Relaxed structures: InTe

In InTe, one In atom in 16 was replaced by Al or Bi. All runs used one cell of 32 atoms, in which the atoms and the lattice relaxed.

InTe (Fm-3m), relaxed in HSE12s:
{"group": "Fm-3m", "cell": {"a": 6.207}, "sites": [["In", "4a", 0, 0, 0], ["Te", "4b", 0, 0, 0.5]]}

Al substituting for In in InTe (Fm-3m), 1 in 16, relaxed in r2SCAN:
{"group": "Im-3m", "cell": {"a": 12.424}, "sites": [["Al", "2a", 0, 0, 0], ["In", "6b", 0, 0, 0.5], ["In", "24h", 0, 0.2494, 0.2494], ["Te", "8c", 0.25, 0.25, 0.25], ["Te", "12d", 0, 0.25, 0.5], ["Te", "12e", 0, 0, 0.2365]]}

Al substituting for In in InTe (Fm-3m), 1 in 16, relaxed in PBEsol:
{"group": "Im-3m", "cell": {"a": 12.279}, "sites": [["Al", "2a", 0, 0, 0], ["In", "6b", 0, 0, 0.5], ["In", "24h", 0, 0.2495, 0.2495], ["Te", "8c", 0.25, 0.25, 0.25], ["Te", "12d", 0, 0.25, 0.5], ["Te", "12e", 0, 0, 0.2375]]}

Al substituting for In in InTe (Fm-3m), 1 in 16, relaxed in HSE06:
{"group": "Im-3m", "cell": {"a": 12.392}, "sites": [["Al", "2a", 0, 0, 0], ["In", "6b", 0, 0, 0.5], ["In", "24h", 0, 0.2494, 0.2494], ["Te", "8c", 0.25, 0.25, 0.25], ["Te", "12d", 0, 0.25, 0.5], ["Te", "12e", 0, 0, 0.235]]}

Al substituting for In in InTe (Fm-3m), 1 in 16, relaxed in HSE12s:
{"group": "Im-3m", "cell": {"a": 12.38}, "sites": [["Al", "2a", 0, 0, 0], ["In", "6b", 0, 0, 0.5], ["In", "24h", 0, 0.2494, 0.2494], ["Te", "8c", 0.25, 0.25, 0.25], ["Te", "12d", 0, 0.25, 0.5], ["Te", "12e", 0, 0, 0.2354]]}

Bi substituting for In in InTe (Fm-3m), 1 in 16, relaxed in r2SCAN:
{"group": "Im-3m", "cell": {"a": 12.509}, "sites": [["Bi", "2a", 0, 0, 0], ["In", "6b", 0, 0, 0.5], ["In", "24h", 0, 0.251, 0.251], ["Te", "8c", 0.25, 0.25, 0.25], ["Te", "12d", 0, 0.25, 0.5], ["Te", "12e", 0, 0, 0.2525]]}

Bi substituting for In in InTe (Fm-3m), 1 in 16, relaxed in PBEsol:
{"group": "Im-3m", "cell": {"a": 12.361}, "sites": [["Bi", "2a", 0, 0, 0], ["In", "6b", 0, 0, 0.5], ["In", "24h", 0, 0.2508, 0.2508], ["Te", "8c", 0.25, 0.25, 0.25], ["Te", "12d", 0, 0.25, 0.5], ["Te", "12e", 0, 0, 0.253]]}

Bi substituting for In in InTe (Fm-3m), 1 in 16, relaxed in HSE06:
{"group": "Im-3m", "cell": {"a": 12.477}, "sites": [["Bi", "2a", 0, 0, 0], ["In", "6b", 0, 0, 0.5], ["In", "24h", 0, 0.251, 0.251], ["Te", "8c", 0.25, 0.25, 0.25], ["Te", "12d", 0, 0.25, 0.5], ["Te", "12e", 0, 0, 0.2519]]}

Bi substituting for In in InTe (Fm-3m), 1 in 16, relaxed in HSE12s:
{"group": "Im-3m", "cell": {"a": 12.464}, "sites": [["Bi", "2a", 0, 0, 0], ["In", "6b", 0, 0, 0.5], ["In", "24h", 0, 0.251, 0.251], ["Te", "8c", 0.25, 0.25, 0.25], ["Te", "12d", 0, 0.25, 0.5], ["Te", "12e", 0, 0, 0.2522]]}
